Ti2W2SSe7 (P3m1)

Ti2W2SSe7 was modelled from Ti2Mo2SSe7 (P3m1; itself made from MoSe2 by substitution) by replacing Mo by W.

r2SCAN+D3(BJ): meta-GGA DFT (VASP), gave the structure
rev-vdW-DF2: plane-wave DFT (VASP), relaxed for itself

Computing times, on virtual CPUs of a shared Intel Xeon server
Method | k-points | One run
r2SCAN+D3(BJ) (VASP) | 12×12×2 | not given
r2SCAN+D3(BJ) (GPAW) | 12×12×2 | 4.7 min on 8 CPUs
rev-vdW-DF2 (VASP) | 12×12×2 | not given
SCAN (VASP) | 12×12×2 | not given
HSE12 (VASP) | 7×7×1 | not given
HSE06+D3(BJ) (VASP) | 7×7×1 | not given
One run is the wall time to compute the 12-atom cell from scratch, at fixed geometry with those k-points, plus any analysis of its bands, orbitals and charges, which differs between methods.

The formation energy's elemental references include the S8 molecule. The density of states is a broadened average over interpolated bands, and can be 20% or more from the value at the Fermi level itself.

Trigonal, P3m1 (No. 156), with a = 3.362 Å, c = 25.602 Å
S 1b (1/3, 2/3, 0.6873)
Ti 1b (1/3, 2/3, 0.3763), 1b (1/3, 2/3, 0.8724)
Se 1a (0, 0, 0.4400), 1b (1/3, 2/3, 0.1882), 1a (0, 0, 0.3127), 1b (1/3, 2/3, 0.0599), 1a (0, 0, 0.9361), 1a (0, 0, 0.8088), 1b (1/3, 2/3, 0.5647)
W 1a (0, 0, 0.1241), 1a (0, 0, 0.6295)

Property | Method and value
Formation energy (eV/atom) | r2SCAN+D3(BJ) gives −0.906, rev-vdW-DF2 gives −0.814
Volume per atom (Å³) | r2SCAN+D3(BJ) gives 20.88, rev-vdW-DF2 gives 20.84
Density of states within 0.4 eV of E_F (states/eV per atom) | r2SCAN+D3(BJ) gives 0.26, rev-vdW-DF2 gives 0.31

It has no band gap in r2SCAN+D3(BJ), and the states at the Fermi level are mainly Ti d. The tight-binding model GFN1-xTB disagrees on the density of states within 0.4 eV of E_F, giving 0.58 states/eV per atom.